Relaxed structures: Cs4AgI3

In Cs4AgI3, one Ag atom in 4 was replaced by Cu, Zn or Hg. All runs used one cell of 32 atoms, in which the atoms and the lattice relaxed.

Cs4AgI3 (Cmmm), relaxed in HSE06:
{"group": "Cmmm", "cell": {"a": 11.08, "b": 15.642, "c": 5.523}, "sites": [["Ag", "2c", 0, 0.5, 0.5], ["Cs", "4g", 0.2489, 0, 0], ["Cs", "4j", 0, 0.2498, 0.5], ["I", "2d", 0, 0, 0.5], ["I", "4e", 0.25, 0.25, 0]]}

Cu substituting for Ag in Cs4AgI3 (Cmmm), 1 in 4, relaxed in HSE06:
{"group": "Immm", "cell": {"a": 11.063, "b": 15.621, "c": 22.068}, "sites": [["Ag", "2b", 0, 0.5, 0.5], ["Ag", "4j", 0, 0.5, 0.2499], ["Cs", "4g", 0, 0.2521, 0], ["Cs", "4h", 0, 0.2501, 0.5], ["Cs", "8l", 0, 0.2495, 0.2504], ["Cs", "8m", 0.248, 0, 0.1253], ["Cs", "8m", 0.2484, 0.5, 0.1236], ["Cu", "2d", 0, 0.5, 0], ["I", "2a", 0, 0, 0], ["I", "2c", 0, 0, 0.5], ["I", "4i", 0, 0, 0.2513], ["I", "16o", 0.2495, 0.2501, 0.1249]]}

Cu substituting for Ag in Cs4AgI3 (Cmmm), 1 in 4, relaxed in PBEsol:
{"group": "Immm", "cell": {"a": 10.753, "b": 15.175, "c": 21.434}, "sites": [["Ag", "2b", 0, 0.5, 0.5], ["Ag", "4j", 0, 0.5, 0.2498], ["Cs", "4g", 0, 0.2547, 0], ["Cs", "4h", 0, 0.2522, 0.5], ["Cs", "8l", 0, 0.2515, 0.2504], ["Cs", "8m", 0.244, 0.5, 0.1232], ["Cs", "8m", 0.2484, 0.5, 0.3746], ["Cu", "2d", 0, 0.5, 0], ["I", "2a", 0, 0, 0], ["I", "2c", 0, 0, 0.5], ["I", "4i", 0, 0, 0.2519], ["I", "16o", 0.2494, 0.2502, 0.1249]]}

Cu substituting for Ag in Cs4AgI3 (Cmmm), 1 in 4, relaxed in r2SCAN:
{"group": "Immm", "cell": {"a": 10.973, "b": 15.488, "c": 21.874}, "sites": [["Ag", "2b", 0, 0.5, 0.5], ["Ag", "4j", 0, 0.5, 0.2498], ["Cs", "4g", 0, 0.2539, 0], ["Cs", "4h", 0, 0.2519, 0.5], ["Cs", "8l", 0, 0.2513, 0.2504], ["Cs", "8m", 0.2448, 0.5, 0.1235], ["Cs", "8m", 0.2486, 0.5, 0.3746], ["Cu", "2d", 0, 0.5, 0], ["I", "2a", 0, 0, 0], ["I", "2c", 0, 0, 0.5], ["I", "4i", 0, 0, 0.2516], ["I", "16o", 0.2495, 0.2501, 0.1249]]}

Zn substituting for Ag in Cs4AgI3 (Cmmm), 1 in 4, spin-polarized, relaxed in HSE06:
{"group": "Immm", "cell": {"a": 11.044, "b": 15.622, "c": 22.284}, "sites": [["Ag", "2b", 0, 0.5, 0.5], ["Ag", "4j", 0, 0.5, 0.2526], ["Cs", "4g", 0, 0.2485, 0], ["Cs", "4h", 0, 0.2495, 0.5], ["Cs", "8l", 0, 0.2517, 0.2491], ["Cs", "8m", 0.245, 0, 0.3692], ["Cs", "8m", 0.249, 0.5, 0.3764], ["I", "2a", 0, 0, 0], ["I", "2c", 0, 0, 0.5], ["I", "4i", 0, 0, 0.2457], ["I", "16o", 0.2496, 0.2494, 0.3756], ["Zn", "2d", 0, 0.5, 0]]}

Zn substituting for Ag in Cs4AgI3 (Cmmm), 1 in 4, spin-polarized, relaxed in PBEsol:
{"group": "Immm", "cell": {"a": 10.832, "b": 15.185, "c": 21.465}, "sites": [["Ag", "2b", 0, 0.5, 0.5], ["Ag", "4j", 0, 0.5, 0.2486], ["Cs", "4g", 0, 0.249, 0], ["Cs", "4h", 0, 0.251, 0.5], ["Cs", "8l", 0, 0.2536, 0.2493], ["Cs", "8m", 0.2441, 0, 0.37], ["Cs", "8m", 0.2443, 0.5, 0.376], ["I", "2a", 0, 0, 0], ["I", "2c", 0, 0, 0.5], ["I", "4i", 0, 0, 0.2452], ["I", "16o", 0.25, 0.2496, 0.3754], ["Zn", "2d", 0, 0.5, 0]]}

Zn substituting for Ag in Cs4AgI3 (Cmmm), 1 in 4, spin-polarized, relaxed in r2SCAN:
{"group": "Immm", "cell": {"a": 10.962, "b": 15.491, "c": 22.104}, "sites": [["Ag", "2b", 0, 0.5, 0.5], ["Ag", "4j", 0, 0.5, 0.2525], ["Cs", "4g", 0, 0.2505, 0], ["Cs", "4h", 0, 0.2515, 0.5], ["Cs", "8l", 0, 0.2536, 0.249], ["Cs", "8m", 0.2451, 0.5, 0.3768], ["Cs", "8m", 0.2464, 0, 0.3684], ["I", "2a", 0, 0, 0], ["I", "2c", 0, 0, 0.5], ["I", "4i", 0, 0, 0.2444], ["I", "16o", 0.2491, 0.2496, 0.3755], ["Zn", "2d", 0, 0.5, 0]]}

Hg substituting for Ag in Cs4AgI3 (Cmmm), 1 in 4, spin-polarized, relaxed in HSE06:
{"group": "Immm", "cell": {"a": 11.056, "b": 15.621, "c": 22.279}, "sites": [["Ag", "2b", 0, 0.5, 0.5], ["Ag", "4j", 0, 0.5, 0.2523], ["Cs", "4g", 0, 0.2482, 0], ["Cs", "4h", 0, 0.2495, 0.5], ["Cs", "8l", 0, 0.252, 0.2489], ["Cs", "8m", 0.2441, 0, 0.3687], ["Cs", "8m", 0.2486, 0.5, 0.3765], ["Hg", "2d", 0, 0.5, 0], ["I", "2a", 0, 0, 0], ["I", "2c", 0, 0, 0.5], ["I", "4i", 0, 0, 0.2452], ["I", "16o", 0.2494, 0.2494, 0.3756]]}

Hg substituting for Ag in Cs4AgI3 (Cmmm), 1 in 4, spin-polarized, relaxed in PBEsol:
{"group": "Immm", "cell": {"a": 10.78, "b": 15.174, "c": 21.61}, "sites": [["Ag", "2b", 0, 0.5, 0.5], ["Ag", "4j", 0, 0.5, 0.2509], ["Cs", "4g", 0, 0.2495, 0], ["Cs", "4h", 0, 0.2518, 0.5], ["Cs", "8l", 0, 0.2547, 0.2486], ["Cs", "8m", 0.2436, 0.5, 0.3768], ["Cs", "8m", 0.2442, 0, 0.3676], ["Hg", "2d", 0, 0.5, 0], ["I", "2a", 0, 0, 0], ["I", "2c", 0, 0, 0.5], ["I", "4i", 0, 0, 0.2434], ["I", "16o", 0.249, 0.2494, 0.3756]]}

Hg substituting for Ag in Cs4AgI3 (Cmmm), 1 in 4, spin-polarized, relaxed in r2SCAN:
{"group": "Immm", "cell": {"a": 10.971, "b": 15.482, "c": 22.095}, "sites": [["Ag", "2b", 0, 0.5, 0.5], ["Ag", "4j", 0, 0.5, 0.2524], ["Cs", "4g", 0, 0.2509, 0], ["Cs", "4h", 0, 0.2515, 0.5], ["Cs", "8l", 0, 0.2538, 0.2487], ["Cs", "8m", 0.2449, 0.5, 0.3769], ["Cs", "8m", 0.2456, 0, 0.3681], ["Hg", "2d", 0, 0.5, 0], ["I", "2a", 0, 0, 0], ["I", "2c", 0, 0, 0.5], ["I", "4i", 0, 0, 0.2441], ["I", "16o", 0.249, 0.2495, 0.3756]]}
